Relaxed structures: ScGaN2

One point defect at a time was put into ScGaN2: N vacancy; Ga vacancy; N-on-Ga antisite. The perfect cell has 28 atoms. Its lattice was held, and the atoms relaxed.

A neutral N-on-Ga antisite in ScGaN2 (R-3m), 28-atom cell, relaxed in PBEsol:
28
Lattice="-3.1051 -3.5855 -4.9172 -1.5526 4.4819 -4.9172 4.6577 -0.8964 -4.9172" pbc="T T T"
N -0.031 -0.007 -11.13
Ga 1.307 0.821 -9.979
Ga 0.029 -1.885 -9.885
Ga -1.663 0.934 -9.837
N 3.131 2.962 -9.346
N -1.585 -0.866 -8.682
N 1.551 -0.84 -8.698
N 0.036 1.791 -8.682
N 3.127 1.967 -8.728
N -0.164 -3.515 -8.611
N -2.976 1.889 -8.585
Sc 1.516 -2.719 -7.544
Sc 0.044 -0.006 -7.436
Sc 1.479 2.807 -7.373
Sc -1.622 -2.636 -7.251
Sc -2.975 0.131 -7.344
Sc 3.136 -0.08 -7.23
Sc -1.551 2.772 -7.246
N 2.967 -1.866 -6.174
N -3.158 -1.638 -6.196
N 1.579 0.896 -6.175
N -0.015 -1.746 -6.095
N 0.08 3.547 -6.122
N -1.516 0.966 -6.04
Ga 0.202 1.661 -5.003
Ga 1.583 -0.967 -4.912
Ga -1.544 -0.883 -4.891
N -0.037 0.064 -3.714
